Relaxed structures: SrYAgSSe2

In SrYAgSSe2, a fraction x of the Y atoms was replaced by Sc. Every composition used one cell of 12 atoms with 2 of these sites, and the atoms and the lattice relaxed.

SrYAgSSe2 (Cmcm), relaxed in PBEsol (VASP):
{"group": "Cmcm", "cell": {"a": 4.099, "b": 13.433, "c": 10.263}, "sites": [["Ag", "4c", 0, 0.475, 0.75], ["S", "4c", 0, 0.0825, 0.75], ["Se", "8f", 0, 0.3549, 0.5535], ["Sr", "4c", 0, 0.2568, 0.25], ["Y", "4a", 0, 0, 0]]}

SrYAgSSe2 (Cmcm), relaxed in BLYP (SIESTA):
{"group": "Cmcm", "cell": {"a": 4.26, "b": 14.028, "c": 10.712}, "sites": [["Ag", "4c", 0, 0.4763, 0.75], ["S", "4c", 0, 0.0843, 0.75], ["Se", "8f", 0, 0.359, 0.553], ["Sr", "4c", 0, 0.2573, 0.25], ["Y", "4a", 0, 0, 0]]}

Sr2YScAg2S2Se4 (C2/m), relaxed in PBEsol (VASP):
{"group": "C2/m", "cell": {"a": 13.352, "b": 4.052, "c": 10.129, "beta": 90.12}, "sites": [["Ag", "4i", 0.0261, 0.5, 0.7503], ["S", "4i", 0.0813, 0, 0.2427], ["Sc", "2a", 0, 0, 0], ["Se", "4i", 0.1387, 0.5, 0.9551], ["Se", "4i", 0.1469, 0.5, 0.5531], ["Sr", "4i", 0.2442, 0.5, 0.245], ["Y", "2c", 0, 0, 0.5]]}

Sr2YScAg2S2Se4 (C2/m), relaxed in BLYP (SIESTA):
{"group": "C2/m", "cell": {"a": 13.925, "b": 4.208, "c": 10.62, "beta": 91.34}, "sites": [["Ag", "4i", 0.0251, 0.5, 0.7488], ["S", "4i", 0.0829, 0, 0.2438], ["Sc", "2a", 0, 0, 0], ["Se", "4i", 0.1345, 0.5, 0.9575], ["Se", "4i", 0.1431, 0.5, 0.5555], ["Sr", "4i", 0.2431, 0.5, 0.2414], ["Y", "2c", 0, 0, 0.5]]}

SrScAgSSe2 (Cmcm), relaxed in r2SCAN (VASP):
{"group": "Cmcm", "cell": {"a": 4.055, "b": 13.47, "c": 10.157}, "sites": [["Ag", "4c", 0, 0.4723, 0.75], ["S", "4c", 0, 0.08, 0.75], ["Sc", "4a", 0, 0, 0], ["Se", "8f", 0, 0.3618, 0.5444], ["Sr", "4c", 0, 0.2559, 0.25]]}

SrScAgSSe2 (Cmcm), relaxed in BLYP (SIESTA):
{"group": "Cmcm", "cell": {"a": 4.151, "b": 13.825, "c": 10.496}, "sites": [["Ag", "4c", 0, 0.4726, 0.75], ["S", "4c", 0, 0.0819, 0.75], ["Sc", "4a", 0, 0, 0], ["Se", "8f", 0, 0.3635, 0.5435], ["Sr", "4c", 0, 0.2567, 0.25]]}
